Mg2N2O7 (C2/m)

This crystal was built from Mg2P2O7 (C2/m) by replacing P by N.

The geometry is from PBEsol (VASP, 520 eV cutoff) under symmetry constraints. Single-point runs followed with the hybrid HSE06@PBE (GPAW). Values from the machine-learned potential MACE-MPA-0+D3(BJ) follow a separate relaxation.

Computing times, on virtual CPUs of a shared server
Method | k-points | One run
PBEsol (VASP) | 6×6×6 | not given
r2SCAN (VASP) | 6×6×6 | not given
HSE06@PBE (GPAW) | 3×3×4 | 2.7 min on 4 CPUs
MACE-MPA-0+D3(BJ) | n/a | 1.1 s on 1 CPU
One run is the wall time to compute the 11-atom cell from scratch, at fixed geometry with those k-points, plus any analysis of its bands, orbitals and charges, which differs between methods.

A machine-learned potential finds that this structure, once disturbed, distorts and gains at least 228 meV per atom. The HSE06@PBE k-mesh misses a band edge, which was reached by a step of 0.19 eV along the PBEsol bands. In PBEsol, the conduction edge lies off the points of symmetry and was only roughly located, which at times puts the electron mass 10% or more off.

The crystal is monoclinic (C2/m). Its primitive cell in POSCAR format:
Mg2N2O7
1.0
3.4224 -3.7615 0.0908
3.4224 3.7615 0.0908
-0.9942 0 3.906
O Mg N
7 2 2
Direct
0.8917 0.5979 0.2601
0.4021 0.1083 0.7399
0.1083 0.4021 0.7399
0.5979 0.8917 0.2601
0 0 0
0.6224 0.6224 0.7914
0.3776 0.3776 0.2086
0.7335 0.2665 0.5
0.2665 0.7335 0.5
0.7414 0.7414 0.0864
0.2586 0.2586 0.9136

Property | PBEsol | HSE06@PBE | MACE-MPA-0+D3(BJ)
Band gap (eV) | 0.30 | 1.78 | n/a
Formation energy (eV/atom) | −0.976 | n/a | −1.087
Volume per atom (Å³) | 9.20 | n/a | 9.49
Harmonic-mean electron mass (m_e) | 0.684 | n/a | n/a

In PBEsol the gap is indirect; the valence edge is mainly O p; the conduction edge is mainly N p and O p. PBEsol in the program Quantum ESPRESSO has no result, as its relaxation didn't settle in 14 steps. Local-orbital PBE+D3(BJ) in the program CP2K has no result, as its relaxation didn't settle in 14 steps.

At 0 K, PBEsol finds it unstable, with imaginary vibration at the zone centre (down to 687i cm⁻¹).